Relaxed structures: AlN

In a sheet of AlN, a fraction x of the N atoms was replaced by P. Every composition used one cell of 8 atoms with 4 of these sites, and the atoms and the in-plane lattice relaxed.

A sheet of AlN, relaxed in RPBE (GPAW):
8
Lattice="3.1574 5.4598 0 -6.307 0.0045 0 0 0 13" pbc="T T F"
Al -3.153 0.002 6.5
Al 0 0 6.5
N -4.73 0.914 6.5
N -1.576 0.911 6.5
Al -1.575 2.732 6.5
Al 1.579 2.73 6.5
N -3.151 3.644 6.5
N 0.003 3.641 6.5

A sheet of Al4PN3, unstable to distortion according to a learned potential, relaxed in PBEsol (ABINIT):
8
Lattice="3.313 5.7289 0 -6.6179 0.0047 0 0 0 13" pbc="T T F"
N -4.963 0.978 6.5
P -1.654 0.956 6.5
Al 1.657 2.864 6.5
Al -1.652 3.1 6.5
N -3.323 3.813 6.5
N 0.02 3.811 6.5
Al -3.103 5.617 6.5
Al -0.198 5.615 6.5

A sheet of Al4PN3, unstable to distortion according to a learned potential, relaxed in RPBE (GPAW):
8
Lattice="3.3537 5.7992 0 -6.6991 0.0048 0 0 0 13" pbc="T T F"
N -5.024 0.989 6.5
P -1.674 0.968 6.5
Al 1.677 2.9 6.5
Al -1.672 3.134 6.5
N -3.362 3.861 6.5
N 0.019 3.859 6.5
Al -3.144 5.688 6.5
Al -0.197 5.685 6.5

A sheet of Al2PN, relaxed in PBEsol (ABINIT):
8
Lattice="3.4489 5.9638 0 -7.0525 0.0993 0 0 0 13" pbc="T T F"
Al -3.762 0.186 6.5
P -1.733 1.002 6.5
N -5.33 1.093 6.5
Al -5.107 2.954 6.5
Al -2.037 3.168 6.5
P -0.009 3.984 6.5
N -3.606 4.075 6.5
Al -3.383 5.936 6.5

A sheet of Al2PN, relaxed in RPBE (GPAW):
8
Lattice="3.4965 6.046 0 -7.1343 0.0918 0 0 0 13" pbc="T T F"
Al -3.8 0.181 6.5
P -1.756 1.016 6.5
N -5.388 1.099 6.5
Al -5.167 2.988 6.5
Al -2.052 3.204 6.5
P -0.008 4.039 6.5
N -3.64 4.122 6.5
Al -3.419 6.011 6.5

A sheet of Al4P3N, unstable to distortion according to a learned potential, relaxed in PBEsol (ABINIT):
8
Lattice="3.7066 6.4095 0 -7.4041 0.0053 0 0 0 13" pbc="T T F"
Al -3.453 0.146 6.5
Al -0.249 0.144 6.5
P -5.552 1.01 6.5
N -1.85 1.07 6.5
Al -1.849 2.92 6.5
Al 1.853 3.205 6.5
P -3.644 4.309 6.5
P -0.051 4.306 6.5

A sheet of Al4P3N, unstable to distortion according to a learned potential, relaxed in RPBE (GPAW):
8
Lattice="3.7517 6.4874 0 -7.4941 0.0054 0 0 0 13" pbc="T T F"
Al -3.5 0.145 6.5
Al -0.247 0.143 6.5
P -5.62 1.029 6.5
N -1.873 1.083 6.5
Al -1.871 2.961 6.5
Al 1.876 3.244 6.5
P -3.695 4.358 6.5
P -0.046 4.355 6.5

A sheet of AlP, relaxed in RPBE (GPAW):
8
Lattice="3.9711 6.8668 0 -7.9323 0.0057 0 0 0 13" pbc="T T F"
Al -3.966 0.003 6.5
Al 0 0 6.5
P -5.948 1.149 6.5
P -1.982 1.146 6.5
Al -1.981 3.436 6.5
Al 1.986 3.433 6.5
P -3.963 4.583 6.5
P 0.003 4.58 6.5
